Relaxed structures: YC2

Shear strain was applied to YC2 between [001] and [100]. The strain is the decrease of the right angle between them, in hundredths of a radian. Only the atoms relaxed in the strained cells.

YC2 (I4/mmm), +0.75% shear strain between [001] and [100], relaxed in PBEsol (our DFT code):
{"group": "C2/m", "cell": {"a": 7.114, "b": 3.625, "c": 3.625, "beta": 120.2}, "sites": [["C", "4i", 0.1057, 0.5, 0.6061], ["Y", "2a", 0, 0, 0]]}

YC2 (I4/mmm), +0.75% shear strain between [001] and [100], relaxed in LDA (CP2K):
{"group": "C2/m", "cell": {"a": 7.04, "b": 3.585, "c": 3.585, "beta": 120.18}, "sites": [["C", "4i", 0.1059, 0.5, 0.6064], ["Y", "2a", 0, 0, 0]]}

YC2 (I4/mmm), +1.5% shear strain between [001] and [100], relaxed in PBEsol (our DFT code):
{"group": "C2/m", "cell": {"a": 7.091, "b": 3.625, "c": 3.625, "beta": 119.88}, "sites": [["C", "4i", 0.1057, 0.5, 0.6065], ["Y", "2a", 0, 0, 0]]}

YC2 (I4/mmm), +1.5% shear strain between [001] and [100], relaxed in LDA (CP2K):
{"group": "C2/m", "cell": {"a": 7.017, "b": 3.585, "c": 3.585, "beta": 119.86}, "sites": [["C", "4i", 0.1059, 0.5, 0.6069], ["Y", "2a", 0, 0, 0]]}

YC2 (I4/mmm), +2.25% shear strain between [001] and [100], relaxed in PBEsol (our DFT code):
{"group": "C2/m", "cell": {"a": 7.067, "b": 3.625, "c": 3.625, "beta": 119.56}, "sites": [["C", "4i", 0.1057, 0.5, 0.6069], ["Y", "2a", 0, 0, 0]]}

YC2 (I4/mmm), +2.25% shear strain between [001] and [100], relaxed in LDA (CP2K):
{"group": "C2/m", "cell": {"a": 6.993, "b": 3.585, "c": 3.585, "beta": 119.54}, "sites": [["C", "4i", 0.1059, 0.5, 0.6074], ["Y", "2a", 0, 0, 0]]}
